Relaxed structures: B5Al3PSb7

A uniaxial stress strained B5Al3PSb7 along [100]. Positive strain is tensile. Indices refer to the conventional cell of the ordered crystal (Pmm2). The atoms and the rest of the lattice relaxed, so that the only stress is the imposed one.

B5Al3PSb7 (Pmm2), -0.8% uniaxial strain along [100], relaxed in r2SCAN (VASP):
{"group": "Pmm2", "cell": {"a": 3.84, "b": 7.82, "c": 11.234}, "sites": [["Al", "1c", 0.5, 0, 0.7719], ["Al", "1d", 0.5, 0.5, 0.2409], ["Al", "1d", 0.5, 0.5, 0.7481], ["B", "1c", 0.5, 0, 0.2489], ["B", "2g", 0, 0.2129, 0.0001], ["B", "2g", 0, 0.2391, 0.4921], ["P", "1a", 0, 0, 0.8966], ["Sb", "1a", 0, 0, 0.3662], ["Sb", "1b", 0, 0.5, 0.3921], ["Sb", "1b", 0, 0.5, 0.9028], ["Sb", "2h", 0.5, 0.221, 0.1163], ["Sb", "2h", 0.5, 0.2382, 0.6078]]}

B5Al3PSb7 (Pmm2), -0.8% uniaxial strain along [100], relaxed in PBEsol (VASP):
{"group": "Pmm2", "cell": {"a": 3.803, "b": 7.818, "c": 11.192}, "sites": [["Al", "1c", 0.5, 0, 0.7715], ["Al", "1d", 0.5, 0.5, 0.2373], ["Al", "1d", 0.5, 0.5, 0.7488], ["B", "1c", 0.5, 0, 0.2498], ["B", "2g", 0, 0.2111, 0.9993], ["B", "2g", 0, 0.2395, 0.4912], ["P", "1a", 0, 0, 0.8972], ["Sb", "1a", 0, 0, 0.3665], ["Sb", "1b", 0, 0.5, 0.3926], ["Sb", "1b", 0, 0.5, 0.9089], ["Sb", "2h", 0.5, 0.2183, 0.1159], ["Sb", "2h", 0.5, 0.2384, 0.6072]]}

B5Al3PSb7 (Pmm2), -1.6% uniaxial strain along [100], relaxed in r2SCAN (VASP):
{"group": "Pmm2", "cell": {"a": 3.809, "b": 7.832, "c": 11.254}, "sites": [["Al", "1c", 0.5, 0, 0.7715], ["Al", "1d", 0.5, 0.5, 0.2399], ["Al", "1d", 0.5, 0.5, 0.7479], ["B", "1c", 0.5, 0, 0.2488], ["B", "2g", 0, 0.2124, 0.9998], ["B", "2g", 0, 0.2392, 0.4919], ["P", "1a", 0, 0, 0.8968], ["Sb", "1a", 0, 0, 0.3664], ["Sb", "1b", 0, 0.5, 0.3923], ["Sb", "1b", 0, 0.5, 0.9039], ["Sb", "2h", 0.5, 0.2206, 0.1164], ["Sb", "2h", 0.5, 0.2383, 0.6081]]}

B5Al3PSb7 (Pmm2), -1.6% uniaxial strain along [100], relaxed in PBEsol (VASP):
{"group": "Pmm2", "cell": {"a": 3.772, "b": 7.832, "c": 11.213}, "sites": [["Al", "1c", 0.5, 0, 0.7709], ["Al", "1d", 0.5, 0.5, 0.2362], ["Al", "1d", 0.5, 0.5, 0.7487], ["B", "1c", 0.5, 0, 0.2498], ["B", "2g", 0, 0.2103, 0.9991], ["B", "2g", 0, 0.2396, 0.4909], ["P", "1a", 0, 0, 0.8973], ["Sb", "1a", 0, 0, 0.3669], ["Sb", "1b", 0, 0.5, 0.3927], ["Sb", "1b", 0, 0.5, 0.9104], ["Sb", "2h", 0.5, 0.2178, 0.1162], ["Sb", "2h", 0.5, 0.2387, 0.6074]]}

B5Al3PSb7 (Pmm2), -2.4% uniaxial strain along [100], relaxed in r2SCAN (VASP):
{"group": "Pmm2", "cell": {"a": 3.778, "b": 7.851, "c": 11.271}, "sites": [["Al", "1c", 0.5, 0, 0.7711], ["Al", "1d", 0.5, 0.5, 0.2385], ["Al", "1d", 0.5, 0.5, 0.7478], ["B", "1c", 0.5, 0, 0.2489], ["B", "2g", 0, 0.2114, 0.9994], ["B", "2g", 0, 0.2394, 0.4915], ["P", "1a", 0, 0, 0.8969], ["Sb", "1a", 0, 0, 0.3667], ["Sb", "1b", 0, 0.5, 0.3925], ["Sb", "1b", 0, 0.5, 0.9057], ["Sb", "2h", 0.5, 0.2199, 0.1166], ["Sb", "2h", 0.5, 0.2386, 0.6084]]}

B5Al3PSb7 (Pmm2), -2.4% uniaxial strain along [100], relaxed in PBEsol (VASP):
{"group": "Pmm2", "cell": {"a": 3.741, "b": 7.856, "c": 11.23}, "sites": [["Al", "1c", 0.5, 0, 0.7703], ["Al", "1d", 0.5, 0.5, 0.2343], ["Al", "1d", 0.5, 0.5, 0.7488], ["B", "1c", 0.5, 0, 0.2499], ["B", "2g", 0, 0.2091, 0.9987], ["B", "2g", 0, 0.2398, 0.4906], ["P", "1a", 0, 0, 0.8973], ["Sb", "1a", 0, 0, 0.3673], ["Sb", "1b", 0, 0.5, 0.3929], ["Sb", "1b", 0, 0.5, 0.9124], ["Sb", "2h", 0.5, 0.2168, 0.1163], ["Sb", "2h", 0.5, 0.2391, 0.6078]]}

B5Al3PSb7 (Pmm2), -2.4% uniaxial strain along [100], other dimensions held, relaxed in r2SCAN (VASP):
{"group": "Pmm2", "cell": {"a": 3.778, "b": 7.81, "c": 11.211}, "sites": [["Al", "1c", 0.5, 0, 0.7714], ["Al", "1d", 0.5, 0.5, 0.239], ["Al", "1d", 0.5, 0.5, 0.7479], ["B", "1c", 0.5, 0, 0.249], ["B", "2g", 0, 0.2123, 0.9994], ["B", "2g", 0, 0.2392, 0.4916], ["P", "1a", 0, 0, 0.8968], ["Sb", "1a", 0, 0, 0.3666], ["Sb", "1b", 0, 0.5, 0.3925], ["Sb", "1b", 0, 0.5, 0.9052], ["Sb", "2h", 0.5, 0.2202, 0.1165], ["Sb", "2h", 0.5, 0.2383, 0.6082]]}

B5Al3PSb7 (Pmm2), -2.4% uniaxial strain along [100], other dimensions held, relaxed in PBEsol (VASP):
{"group": "Pmm2", "cell": {"a": 3.741, "b": 7.792, "c": 11.174}, "sites": [["Al", "1c", 0.5, 0, 0.7708], ["Al", "1d", 0.5, 0.5, 0.2356], ["Al", "1d", 0.5, 0.5, 0.7488], ["B", "1c", 0.5, 0, 0.25], ["B", "2g", 0, 0.2106, 0.9987], ["B", "2g", 0, 0.2396, 0.4907], ["P", "1a", 0, 0, 0.8972], ["Sb", "1a", 0, 0, 0.367], ["Sb", "1b", 0, 0.5, 0.3929], ["Sb", "1b", 0, 0.5, 0.9113], ["Sb", "2h", 0.5, 0.2176, 0.1162], ["Sb", "2h", 0.5, 0.2386, 0.6075]]}
